Relaxed structures: VFe2Pd6

Films of VFe2Pd6 were cut with (001) or (010) faces. Each has the bulk's composition, and bare surfaces. Indices refer to the conventional cell of the ordered crystal (Fmmm). On the tetragonal axes of the simpler crystal in which V and Fe aren't told apart, (001) is of the type {110} and (010) is of the type {001}. The in-plane lattice was held at the bulk's, and all atoms relaxed.

VFe2Pd6 (Fmmm), spin-polarized, relaxed in r2SCAN (VASP) (doubtful):
{"group": "Fmmm", "cell": {"a": 3.901, "b": 11.256, "c": 11.716}, "sites": [["Fe", "8i", 0, 0, 0.3361], ["Pd", "8h", 0, 0.1591, 0.5], ["Pd", "16m", 0, 0.157, 0.1674], ["V", "4a", 0, 0, 0]]}

The (001) surface of VFe2Pd6 (Fmmm), 11.5 Å film, spin-polarized, relaxed in r2SCAN (VASP) (doubtful):
18
Lattice="3.9019 0 0 -1.9509 5.624 0 0 0 22.5664" pbc="T T F"
Pd 1.951 1.721 6.401
Pd 0 3.903 6.401
Fe 0 0 6.545
V 1.951 0 8.35
Pd 0 1.811 8.347
Pd 1.951 3.813 8.347
Fe 0 0 10.262
Pd 1.951 1.758 10.323
Pd 0 3.866 10.323
Pd 0 1.758 12.243
Pd 1.951 3.866 12.243
Fe 1.951 0 12.304
V 0 0 14.217
Pd 1.951 1.811 14.22
Pd 0 3.813 14.22
Fe 1.951 0 16.021
Pd 0 1.721 16.165
Pd 1.951 3.903 16.165

The (001) surface of VFe2Pd6 (Fmmm), 11.5 Å film, spin-polarized, relaxed in PBEsol (VASP) (doubtful):
18
Lattice="3.8308 0 0 -1.9154 5.6111 0 0 0 22.5664" pbc="T T F"
Pd 1.915 1.737 6.497
Pd 0 3.874 6.497
Fe 0 0 6.639
V 1.915 0 8.402
Pd 0 1.798 8.403
Pd 1.915 3.813 8.403
Fe 0 0 10.301
Pd 1.915 1.764 10.332
Pd 0 3.847 10.332
Pd 0 1.764 12.234
Pd 1.915 3.847 12.234
Fe 1.915 0 12.265
V 0 0 14.165
Pd 1.915 1.798 14.164
Pd 0 3.813 14.164
Fe 1.915 0 15.928
Pd 0 1.737 16.069
Pd 1.915 3.874 16.069

The (010) surface of VFe2Pd6 (Fmmm), 11.2 Å film, spin-polarized, relaxed in r2SCAN (VASP) (doubtful):
18
Lattice="6.1764 0.0048 0 -1.2353 3.7011 0 0 0 22.1595" pbc="T T F"
Pd 0 0 6.494
Pd 3.694 1.233 6.542
Pd 1.247 2.473 6.542
V -0.618 1.851 8.243
Fe 1.837 0.613 8.264
Fe 3.104 3.093 8.264
Pd 0 0 10.048
Pd 3.704 1.236 10.04
Pd 1.237 2.469 10.04
Pd 1.854 0.619 12.119
Pd -0.618 1.851 12.111
Pd 3.087 3.087 12.119
V 0 0 13.917
Fe 3.722 1.242 13.896
Fe 1.22 2.464 13.896
Pd 1.865 0.622 15.618
Pd 3.077 3.084 15.618
Pd -0.618 1.851 15.666

The (010) surface of VFe2Pd6 (Fmmm), 11.2 Å film, spin-polarized, relaxed in PBEsol (VASP) (doubtful):
18
Lattice="6.0502 0.0001 0 -1.2128 3.6337 0 0 0 22.1595" pbc="T T F"
Pd 0 0 6.518
Pd 3.625 1.21 6.544
Pd 1.213 2.424 6.544
Fe 1.811 0.604 8.274
V -0.606 1.817 8.257
Fe 3.027 3.029 8.274
Pd 0 0 10.043
Pd 3.632 1.212 10.049
Pd 1.205 2.421 10.049
Pd 1.812 0.605 12.111
Pd -0.606 1.817 12.117
Pd 3.026 3.029 12.111
V 0 0 13.903
Fe 3.633 1.213 13.886
Fe 1.204 2.421 13.886
Pd 1.819 0.607 15.616
Pd -0.606 1.817 15.642
Pd 3.018 3.027 15.616
